Relaxed structures: Y6In2N

In Y6In2N, one In atom in 8 was replaced by Ge or Tl. All runs used one cell of 36 atoms, in which the atoms and the lattice relaxed.

Y6In2N (Fm-3m), relaxed in r2SCAN:
{"group": "Fm-3m", "cell": {"a": 9.715}, "sites": [["In", "8c", 0.25, 0.25, 0.25], ["N", "4a", 0, 0, 0], ["Y", "24e", 0, 0, 0.2438]]}

Y6In2N (Fm-3m), relaxed in r2SCAN+SOC:
{"group": "Fm-3m", "cell": {"a": 9.714}, "sites": [["In", "8c", 0.25, 0.25, 0.25], ["N", "4a", 0, 0, 0], ["Y", "24e", 0, 0, 0.2438]]}

Y6In2N (Fm-3m), relaxed in HSE06:
{"group": "Fm-3m", "cell": {"a": 9.715}, "sites": [["In", "8c", 0.25, 0.25, 0.25], ["N", "4a", 0, 0, 0], ["Y", "24e", 0, 0, 0.2429]]}

Ge substituting for In in Y6In2N (Fm-3m), 1 in 8, relaxed in r2SCAN:
{"group": "P-43m", "cell": {"a": 9.681}, "sites": [["Ge", "1a", 0, 0, 0], ["In", "1b", 0.5, 0.5, 0.5], ["In", "3c", 0, 0.5, 0.5], ["In", "3d", 0, 0, 0.5], ["N", "4e", 0.2494, 0.2494, 0.7506], ["Y", "12i", 0.0053, 0.2472, 0.7528], ["Y", "12i", 0.2494, 0.2494, 0.5066]]}

Ge substituting for In in Y6In2N (Fm-3m), 1 in 8, relaxed in PBEsol:
{"group": "P-43m", "cell": {"a": 9.558}, "sites": [["Ge", "1a", 0, 0, 0], ["In", "1b", 0.5, 0.5, 0.5], ["In", "3c", 0, 0.5, 0.5], ["In", "3d", 0, 0, 0.5], ["N", "4e", 0.2494, 0.2494, 0.7506], ["Y", "12i", 0.0049, 0.2472, 0.7528], ["Y", "12i", 0.2494, 0.2494, 0.5061]]}

Ge substituting for In in Y6In2N (Fm-3m), 1 in 8, relaxed in r2SCAN+SOC:
{"group": "P-43m", "cell": {"a": 9.679}, "sites": [["Ge", "1a", 0, 0, 0], ["In", "1b", 0.5, 0.5, 0.5], ["In", "3c", 0, 0.5, 0.5], ["In", "3d", 0, 0, 0.5], ["N", "4e", 0.2494, 0.2494, 0.7506], ["Y", "12i", 0.0053, 0.247, 0.753], ["Y", "12i", 0.2496, 0.2496, 0.5065]]}

Ge substituting for In in Y6In2N (Fm-3m), 1 in 8, relaxed in HSE06:
{"group": "P-43m", "cell": {"a": 9.68}, "sites": [["Ge", "1a", 0, 0, 0], ["In", "1b", 0.5, 0.5, 0.5], ["In", "3c", 0, 0.5, 0.5], ["In", "3d", 0, 0, 0.5], ["N", "4e", 0.2496, 0.2496, 0.7504], ["Y", "12i", 0.0062, 0.2471, 0.7529], ["Y", "12i", 0.2495, 0.2495, 0.5074]]}

Tl substituting for In in Y6In2N (Fm-3m), 1 in 8, relaxed in r2SCAN:
{"group": "P-43m", "cell": {"a": 9.714}, "sites": [["In", "1b", 0.5, 0.5, 0.5], ["In", "3c", 0, 0.5, 0.5], ["In", "3d", 0, 0, 0.5], ["N", "4e", 0.2498, 0.2498, 0.7502], ["Tl", "1a", 0, 0, 0], ["Y", "12i", 0.0061, 0.2505, 0.7495], ["Y", "12i", 0.2498, 0.2498, 0.5063]]}

Tl substituting for In in Y6In2N (Fm-3m), 1 in 8, relaxed in PBEsol:
{"group": "P-43m", "cell": {"a": 9.59}, "sites": [["In", "1b", 0.5, 0.5, 0.5], ["In", "3c", 0, 0.5, 0.5], ["In", "3d", 0, 0, 0.5], ["N", "4e", 0.2499, 0.2499, 0.7501], ["Tl", "1a", 0, 0, 0], ["Y", "12i", 0.0057, 0.2504, 0.7496], ["Y", "12i", 0.2499, 0.2499, 0.5058]]}

Tl substituting for In in Y6In2N (Fm-3m), 1 in 8, relaxed in r2SCAN+SOC:
{"group": "P-43m", "cell": {"a": 9.71}, "sites": [["In", "1b", 0.5, 0.5, 0.5], ["In", "3c", 0, 0.5, 0.5], ["In", "3d", 0, 0, 0.5], ["N", "4e", 0.2497, 0.2497, 0.7503], ["Tl", "1a", 0, 0, 0], ["Y", "12i", 0.0061, 0.2504, 0.7496], ["Y", "12i", 0.2497, 0.2497, 0.5063]]}

Tl substituting for In in Y6In2N (Fm-3m), 1 in 8, relaxed in HSE06:
{"group": "P-43m", "cell": {"a": 9.714}, "sites": [["In", "1b", 0.5, 0.5, 0.5], ["In", "3c", 0, 0.5, 0.5], ["In", "3d", 0, 0, 0.5], ["N", "4e", 0.2498, 0.2498, 0.7502], ["Tl", "1a", 0, 0, 0], ["Y", "12i", 0.007, 0.2508, 0.7492], ["Y", "12i", 0.2494, 0.2494, 0.5072]]}
